Relaxed structures: Ga2Al4P5As

In Ga2Al4P5As, one Al atom in 12 (site 3 of 4) was replaced by Sn or Pb. All runs used one cell of 36 atoms, in which the atoms and the lattice relaxed.

Ga2Al4P5As (Cm), relaxed in PBEsol (VASP):
{"group": "Cm", "cell": {"a": 12.887, "b": 3.886, "c": 10.986, "beta": 115.22}, "sites": [["Al", "2a", 0.0052, 0, 0.4997], ["Al", "2a", 0.1632, 0.5, 0.3276], ["Al", "2a", 0.3324, 0, 0.1651], ["Al", "2a", 0.4993, 0.5, 0.9997], ["As", "2a", 0.3337, 0.5, 0.542], ["Ga", "2a", 0.1656, 0.5, 0.8339], ["Ga", "2a", 0.3342, 0, 0.6741], ["P", "2a", 0.001, 0.5, 0.8776], ["P", "2a", 0.1659, 0, 0.2057], ["P", "2a", 0.1672, 0, 0.7112], ["P", "2a", 0.3326, 0.5, 0.0408], ["P", "2a", 0.4997, 0, 0.3727]]}

Sn substituting for Al (site 3 of 4) in Ga2Al4P5As (Cm), 1 in 12, relaxed in r2SCAN (VASP):
36
Lattice="6.477 -5.8554 0.01 6.477 5.8554 0.01 -4.6951 0 9.9621" pbc="T T T"
P 4.128 -1.943 0.407
P 10.595 0 0.424
P 4.128 1.943 0.407
Al 3.57 -3.894 1.636
Al 3.502 0 1.621
Al 3.57 3.894 1.636
P 7.695 -2.065 1.992
P 1.169 0 2.039
P 7.695 2.065 1.992
Al 7.046 -3.938 3.289
Sn 7.068 0 3.297
Al 7.046 3.938 3.289
P 4.722 -3.9 3.719
P 4.584 0 3.749
P 4.722 3.9 3.719
Al 4.175 -1.981 5.007
Al -2.224 0 4.971
Al 4.175 1.981 5.007
As 1.769 -1.951 5.403
As 1.769 1.951 5.403
As 8.344 0 5.553
Ga 1.17 0 6.732
Ga 1.145 -3.867 6.751
Ga 1.145 3.867 6.751
P 5.293 -1.95 7.093
P -1.164 0 7.087
P 5.293 1.95 7.093
Ga 4.704 -3.903 8.319
Ga 4.712 0 8.323
Ga 4.704 3.903 8.319
P 2.368 -3.906 8.76
P 2.381 0 8.755
P 2.368 3.906 8.76
Al 1.765 -1.951 9.935
Al 1.765 1.951 9.935
Al 8.239 0 9.975

Sn substituting for Al (site 3 of 4) in Ga2Al4P5As (Cm), 1 in 12, relaxed in PBEsol (VASP):
36
Lattice="6.4691 -5.8508 0.0117 6.4691 5.8508 0.0117 -4.6868 0 9.9496" pbc="T T T"
P 4.118 -1.942 0.401
P 10.578 0 0.418
P 4.118 1.942 0.401
Al 3.565 -3.893 1.632
Al 3.5 0 1.616
Al 3.565 3.893 1.632
P 7.683 -2.061 1.991
P 1.169 0 2.036
P 7.683 2.061 1.991
Al 7.036 -3.936 3.288
Sn 7.062 0 3.298
Al 7.036 3.936 3.288
P 4.714 -3.896 3.714
P 4.582 0 3.745
P 4.714 3.896 3.714
Al 4.178 -1.98 5.006
Al -2.215 0 4.964
Al 4.178 1.98 5.006
As 1.768 -1.948 5.402
As 1.768 1.948 5.402
As 8.334 0 5.557
Ga 1.145 -3.862 6.75
Ga 1.17 0 6.727
Ga 1.145 3.862 6.75
P 5.29 -1.949 7.095
P -1.159 0 7.084
P 5.29 1.949 7.095
Ga 4.701 -3.902 8.309
Ga 4.706 0 8.312
Ga 4.701 3.902 8.309
P 2.373 -3.904 8.748
P 2.382 0 8.74
P 2.373 3.904 8.748
Al 1.763 -1.948 9.922
Al 1.763 1.948 9.922
Al 8.231 0 9.963

Pb substituting for Al (site 3 of 4) in Ga2Al4P5As (Cm), 1 in 12, relaxed in r2SCAN (VASP):
36
Lattice="6.4977 -5.8814 -0.0112 6.4977 5.8814 -0.0112 -4.743 0 10.0222" pbc="T T T"
P 4.175 -1.932 0.395
P 10.624 0 0.401
P 4.175 1.932 0.395
Al 3.596 -3.885 1.622
Al 3.484 0 1.633
Al 3.596 3.885 1.622
P 7.77 -2.193 1.91
P 7.77 2.193 1.91
P 1.142 0 2.038
Pb 7.047 0 3.239
Al 0.565 -1.918 3.282
Al 0.565 1.918 3.282
P 4.73 -3.914 3.73
P 4.73 3.914 3.73
P 4.427 0 3.804
Al 4.135 -1.993 5.03
Al -2.254 0 5.011
Al 4.135 1.993 5.03
As 1.732 -1.978 5.438
As 1.732 1.978 5.438
As 8.381 0 5.598
Ga 1.124 -3.907 6.778
Ga 1.166 0 6.758
Ga 1.124 3.907 6.778
P 5.281 -1.957 7.118
P -1.173 0 7.127
P 5.281 1.957 7.118
Ga -1.796 -1.954 8.358
Ga 4.699 0 8.35
Ga -1.796 1.954 8.358
P 2.349 -3.93 8.784
P 2.372 0 8.794
P 2.349 3.93 8.784
Al 1.77 -1.974 9.964
Al 8.224 0 9.984
Al 1.77 1.974 9.964

Pb substituting for Al (site 3 of 4) in Ga2Al4P5As (Cm), 1 in 12, relaxed in PBEsol (VASP):
36
Lattice="6.489 -5.875 -0.0154 6.489 5.875 -0.0154 -4.7431 0 10.0112" pbc="T T T"
P 4.165 -1.93 0.386
P 10.607 0 0.387
P 4.165 1.93 0.386
Al 3.594 -3.883 1.616
Al 3.477 0 1.624
Al 3.594 3.883 1.616
P 7.759 -2.187 1.908
P 7.759 2.187 1.908
P 1.138 0 2.032
Pb 7.027 0 3.218
Al 0.563 -1.914 3.282
Al 0.563 1.914 3.282
P 4.721 -3.91 3.722
P 4.721 3.91 3.722
P 4.422 0 3.798
Al 4.135 -1.994 5.025
Al -2.253 0 5.004
Al 4.135 1.994 5.025
As 1.728 -1.974 5.437
As 1.728 1.974 5.437
As 8.355 0 5.573
Ga 1.114 -3.903 6.768
Ga 1.158 0 6.752
Ga 1.114 3.903 6.768
P 5.272 -1.956 7.114
P -1.176 0 7.123
P 5.272 1.956 7.114
Ga -1.8 -1.952 8.345
Ga 4.683 0 8.333
Ga -1.8 1.952 8.345
P 2.346 -3.927 8.765
P 2.365 0 8.779
P 2.346 3.927 8.765
Al 1.758 -1.972 9.946
Al 1.758 1.972 9.946
Al 8.204 0 9.96
